Relaxed structures: As2Te3

In As2Te3, one As atom in 12 (6-fold site) was replaced by Co, Zn or Ga. All runs used one cell of 30 atoms, in which the atoms and the lattice relaxed.

Co substituting for As (6-fold site) in As2Te3 (C2/m), 1 in 12, relaxed in r2SCAN+rVV10 (VASP):
30
Lattice="7.2813 -5.9785 0.0453 7.2813 5.9785 0.0453 -0.8228 0 9.9172" pbc="T T T"
Te 5.315 -1.806 0.194
Te 5.315 1.806 0.194
Te 12.737 0 0.441
As 2.867 -1.965 1.423
As 10.192 0 1.428
As 2.867 1.965 1.423
Te 7.494 -3.973 2.874
Te 7.528 0 2.935
Te 7.494 3.973 2.874
Te 3.729 0 3.376
Te 11.073 -2.018 3.492
Te 11.073 2.018 3.492
As 1.265 0 4.341
As 8.597 -1.995 4.421
As 8.597 1.995 4.421
As 5.154 -2.034 5.545
As 5.154 2.034 5.545
As 12.316 0 5.577
Te 9.907 0 6.669
Te 2.816 -1.836 6.779
Te 2.816 1.836 6.779
Te 6.191 -4.008 7.087
Te 6.191 4.008 7.087
Te 5.921 0 7.263
Co 3.631 0 8.426
As 10.926 -2.011 8.582
As 10.926 2.011 8.582
Te 1.284 0 9.537
Te 8.359 -1.986 9.667
Te 8.359 1.986 9.667

Co substituting for As (6-fold site) in As2Te3 (C2/m), 1 in 12, relaxed in rev-vdW-DF2 (VASP):
30
Lattice="7.1448 -6.033 -0.0219 7.1448 6.033 -0.0219 -0.8986 0 9.8566" pbc="T T T"
Te 5.246 -1.801 0.151
Te 5.246 1.801 0.151
Te 12.556 0 0.356
As 9.948 0 1.333
As 2.76 -1.992 1.394
As 2.76 1.992 1.394
Te 7.26 -4.013 2.77
Te 7.293 0 2.799
Te 7.26 4.013 2.77
Te 10.861 -2.03 3.383
Te 3.675 0 3.357
Te 10.861 2.03 3.383
As 8.348 -2.007 4.35
As 1.183 0 4.366
As 8.348 2.007 4.35
As 5.069 -2.05 5.417
As 12.082 0 5.407
As 5.069 2.05 5.417
Te 9.627 0 6.515
Te 2.689 -1.849 6.663
Te 2.689 1.849 6.663
Te 6.085 -4.048 7.029
Te 6.085 4.048 7.029
Te 5.792 0 7.18
Co 3.484 0 8.317
As 10.676 -2.025 8.423
As 10.676 2.025 8.423
Te 1.137 0 9.422
Te 8.051 -2.009 9.491
Te 8.051 2.009 9.491

Zn substituting for As (6-fold site) in As2Te3 (C2/m), 1 in 12, relaxed in r2SCAN+rVV10 (VASP):
30
Lattice="7.3324 -5.9946 0.0598 7.3324 5.9946 0.0598 -0.8098 0 9.9077" pbc="T T T"
Te 5.445 -2.077 0.402
Te 12.742 0 0.412
Te 5.445 2.077 0.402
As 2.869 -1.982 1.39
As 2.869 1.982 1.39
As 10.153 0 1.495
Te 7.602 -4.018 2.945
Te 7.584 0 2.927
Te 7.602 4.018 2.945
Te 3.824 0 3.313
Te 11.108 -1.995 3.415
Te 11.108 1.995 3.415
As 1.386 0 4.384
As 8.683 -2.032 4.476
As 8.683 2.032 4.476
As 5.162 -2.028 5.544
As 5.162 2.028 5.544
As 12.473 0 5.643
Te 2.741 -1.987 6.555
Te 2.741 1.987 6.555
Te 10.03 0 6.657
Te 6.237 -4.003 7.11
Te 6.112 0 7.119
Te 6.237 4.003 7.11
As 10.975 -1.994 8.617
As 10.975 1.994 8.617
Zn 3.852 0 8.744
Te 1.221 0 9.533
Te 8.401 -2.004 9.637
Te 8.401 2.004 9.637

Zn substituting for As (6-fold site) in As2Te3 (C2/m), 1 in 12, relaxed in rev-vdW-DF2 (VASP):
30
Lattice="7.0013 -6.128 -0.142 7.0013 6.128 -0.142 -1.0462 0 9.9375" pbc="T T T"
Te 12.272 0 0.128
Te 5.255 -2.074 0.277
Te 5.255 2.074 0.277
As 9.673 0 1.209
As 2.663 -2.017 1.315
As 2.663 2.017 1.315
Te 7.066 -4.097 2.646
Te 7.066 4.097 2.646
Te 7.062 0 2.655
Te 10.611 -2.037 3.181
Te 10.611 2.037 3.181
Te 3.611 0 3.306
As 8.139 -2.073 4.247
As 8.139 2.073 4.247
As 1.122 0 4.365
As 11.781 0 5.278
As 4.821 -2.065 5.394
As 4.821 2.065 5.394
Te 9.306 0 6.334
Te 2.373 -2.028 6.466
Te 2.373 2.028 6.466
Te 5.87 -4.098 7.01
Te 5.756 0 7.024
Te 5.87 4.098 7.01
As 10.295 -2.041 8.32
As 10.295 2.041 8.32
Zn 3.41 0 8.557
Te 7.692 -2.037 9.376
Te 7.692 2.037 9.376
Te 0.786 0 9.484

Ga substituting for As (6-fold site) in As2Te3 (C2/m), 1 in 12, relaxed in r2SCAN+rVV10 (VASP) (doubtful: two programs disagree under rev-vdW-DF2):
30
Lattice="7.3199 -6.0268 0.0299 7.3199 6.0268 0.0299 -0.8513 0 9.9375" pbc="T T T"
Te 5.406 -2.001 0.317
Te 5.406 2.001 0.317
Te 12.741 0 0.381
As 2.866 -1.996 1.417
As 10.194 0 1.427
As 2.866 1.996 1.417
Te 7.589 -4.023 2.911
Te 7.574 0 2.898
Te 7.589 4.023 2.911
Te 11.112 -2.01 3.399
Te 3.801 0 3.354
Te 11.112 2.01 3.399
As 8.667 -2.007 4.408
As 1.372 0 4.398
As 8.667 2.007 4.408
As 5.126 -2.033 5.547
As 5.126 2.033 5.547
As 12.42 0 5.617
Te 2.724 -1.979 6.625
Te 9.987 0 6.65
Te 2.724 1.979 6.625
Te 6.204 -4.025 7.097
Te 6.108 0 7.123
Te 6.204 4.025 7.097
As 10.928 -2.004 8.58
Ga 3.601 0 8.572
As 10.928 2.004 8.58
Te 1.047 0 9.637
Te 8.369 -2.008 9.651
Te 8.369 2.008 9.651

Ga substituting for As (6-fold site) in As2Te3 (C2/m), 1 in 12, relaxed in rev-vdW-DF2 (VASP) (doubtful: two programs disagree under rev-vdW-DF2):
30
Lattice="7.1732 -6.0946 -0.0442 7.1732 6.0946 -0.0442 -0.9346 0 9.8655" pbc="T T T"
Te 5.356 -2.046 0.322
Te 12.545 0 0.289
Te 5.356 2.046 0.322
As 9.917 0 1.311
As 2.748 -2.028 1.374
As 2.748 2.028 1.374
Te 7.334 -4.077 2.79
Te 7.322 0 2.761
Te 7.334 4.077 2.79
Te 10.883 -2.03 3.28
Te 3.736 0 3.323
Te 10.883 2.03 3.28
As 8.41 -2.041 4.335
As 8.41 2.041 4.335
As 1.278 0 4.406
As 5.001 -2.054 5.395
As 12.153 0 5.41
As 5.001 2.054 5.395
Te 2.563 -2.019 6.489
Te 9.683 0 6.467
Te 2.563 2.019 6.489
Te 6.081 -4.072 7.007
Te 5.966 0 7.029
Te 6.081 4.072 7.007
As 10.669 -2.026 8.404
As 10.669 2.026 8.404
Ga 3.509 0 8.5
Te 8.045 -2.032 9.441
Te 8.045 2.032 9.441
Te 0.888 0 9.488
